Crystal record: HfZrMoN3 (P-3m1)

This crystal was derived from HfZrNbN3 (P-3m1; itself made from HfN by substitution) by replacing Nb by Mo.

How was it computed?
The geometry is from PBEsol (VASP, 520 eV cutoff) under symmetry constraints. Values from the machine-learned potential PET-OMat-S follow a separate relaxation.

Computing times, on virtual CPUs of a shared server
Method | k-points | One run
PBEsol (VASP) | 11×11×2 | 5.1 min on 1 CPU
PET-OMat-S | n/a | under 1 s on 1 CPU
One run is the wall time to compute the 12-atom cell from scratch, at fixed geometry with those k-points, plus any analysis of its bands, orbitals and charges, which differs between methods.

A machine-learned potential finds that this structure, once disturbed, distorts and gains at least 8 meV per atom. The density of states is a broadened average over interpolated bands, and can be 20% or more from the value at the Fermi level itself.

Where are the atoms?
The crystal is trigonal (P-3m1). Its primitive cell in extended XYZ format, in Å:
12
Lattice="-1.586 2.7471 0 -1.586 -2.7471 0 0 0 15.1186" pbc="T T T"
N -1.586 0.916 1.294
N -1.586 -0.916 13.825
N 0 0 11.205
N -1.586 0.916 8.765
N -1.586 -0.916 6.354
N 0 0 3.914
Zr -1.586 -0.916 2.633
Zr -1.586 0.916 12.486
Mo -1.586 -0.916 10.044
Mo -1.586 0.916 5.074
Hf 0 0 0
Hf 0 0 7.559

What does the calculation predict?
Property | PBEsol | PET-OMat-S
Formation energy (eV/atom) | −1.424 | −1.280
Volume per atom (Å³) | 10.98 | 11.29
Bulk modulus (GPa) | n/a | 257
Density of states within 0.4 eV of E_F (states/eV per atom) | 0.47 | n/a

It has no band gap in PBEsol.

What is known of its stability?
At 0 K, PET-OMat-S finds it unstable, with imaginary vibration in a supercell of 48 atoms (down to 105i cm⁻¹).